Relaxed structures: Ga2PAs

The amount of Se in Ga2PAs was varied, by putting it in place of one As atom in cells of 32 and 16 atoms. In each cell the atoms and the lattice relaxed.

Ga2PAs (P-4m2), relaxed in LDA (CP2K):
{"group": "P-4m2", "cell": {"a": 3.896, "c": 5.514}, "sites": [["As", "1a", 0, 0, 0], ["Ga", "2g", 0, 0.5, 0.259], ["P", "1c", 0.5, 0.5, 0.5]]}

Se substituting for As in Ga2PAs (P-4m2), 12.5% Se, relaxed in PBEsol (VASP):
{"group": "I-42m", "cell": {"a": 11.116, "c": 11.153}, "sites": [["As", "2b", 0, 0, 0.5], ["As", "4c", 0, 0.5, 0], ["As", "8i", 0.2499, 0.2499, 0.0012], ["Ga", "8i", 0.1251, 0.1251, 0.3711], ["Ga", "8i", 0.1295, 0.1295, 0.865], ["Ga", "16j", 0.1245, 0.3754, 0.6296], ["P", "16j", 0.0012, 0.2503, 0.2506], ["Se", "2a", 0, 0, 0]]}

Se substituting for As in Ga2PAs (P-4m2), 12.5% Se, relaxed in LDA (CP2K):
{"group": "I-42m", "cell": {"a": 11.044, "c": 11.084}, "sites": [["As", "2b", 0, 0, 0.5], ["As", "4c", 0, 0.5, 0], ["As", "8i", 0.2499, 0.2499, 0.0012], ["Ga", "8i", 0.1251, 0.1251, 0.3711], ["Ga", "8i", 0.1293, 0.1293, 0.8652], ["Ga", "16j", 0.1245, 0.3753, 0.6295], ["P", "16j", 0.0012, 0.2503, 0.2506], ["Se", "2a", 0, 0, 0]]}

Se substituting for As in Ga2PAs (P-4m2), 25% Se, relaxed in PBEsol (VASP):
{"group": "I-4m2", "cell": {"a": 7.864, "c": 11.196}, "sites": [["As", "2b", 0, 0, 0.5], ["As", "4f", 0, 0.5, 0.5003], ["Ga", "8i", 0, 0.2497, 0.629], ["Ga", "8i", 0, 0.2587, 0.1359], ["P", "8h", 0.248, 0.252, 0.75], ["Se", "2a", 0, 0, 0]]}

Se substituting for As in Ga2PAs (P-4m2), 25% Se, relaxed in LDA (CP2K):
{"group": "I-4m2", "cell": {"a": 7.813, "c": 11.133}, "sites": [["As", "2b", 0, 0, 0.5], ["As", "4f", 0, 0.5, 0.5002], ["Ga", "8i", 0, 0.2497, 0.6289], ["Ga", "8i", 0, 0.2583, 0.1356], ["P", "8h", 0.248, 0.252, 0.75], ["Se", "2a", 0, 0, 0]]}
